CoCuSn2 (Pnnm)

CoCuSn2 was built from AuCuSn2 (Pnnm; itself made from AuSn by substitution) by replacing Au by Co.

Structure relaxed by PBE in the program Quantum ESPRESSO. Relaxed separately: the machine-learned potential SevenNet-0 and RPBE (VASP).

Computing times, on virtual CPUs of a shared server
Method | k-points | One run
PBE (Quantum ESPRESSO) | 7×5×8 | 3.8 min on 8 CPUs
RPBE (VASP) | 7×5×8 | not given
SevenNet-0 | n/a | under 1 s on 1 CPU
One run is the wall time to compute the 8-atom cell from scratch, at fixed geometry with those k-points, plus any analysis of its bands, orbitals and charges, which differs between methods.

The density of states is a broadened average over interpolated bands, and can be 20% or more from the value at the Fermi level itself. The properties listed below are for a state with no moment on Co.

data_CoCuSn2
_symmetry_space_group_name_H-M 'Pnnm'
_symmetry_Int_Tables_number 58
_cell_length_a 5.076
_cell_length_b 7.124
_cell_length_c 3.987
_cell_angle_alpha 90
_cell_angle_beta 90
_cell_angle_gamma 90
loop_
_atom_site_label
_atom_site_fract_x
_atom_site_fract_y
_atom_site_fract_z
Cu1 0 0 0
Sn1 0.2393 0.6704 0
Co1 0.5 0 0

Property | PBE | SevenNet-0 | RPBE
Formation energy (eV/atom) | −0.010 | −0.024 | 0.003
Volume per atom (Å³) | 18.02 | 18.18 | 18.51
Bulk modulus (GPa) | n/a | 96 | n/a
Density of states at E_F (states/eV per atom) | 0.60 | n/a | 0.63
Highest phonon at Γ (cm⁻¹) | n/a | 229 | n/a

It has no band gap in PBE.

At 0 K, local-orbital WC in the program SIESTA finds no imaginary vibration at the zone centre.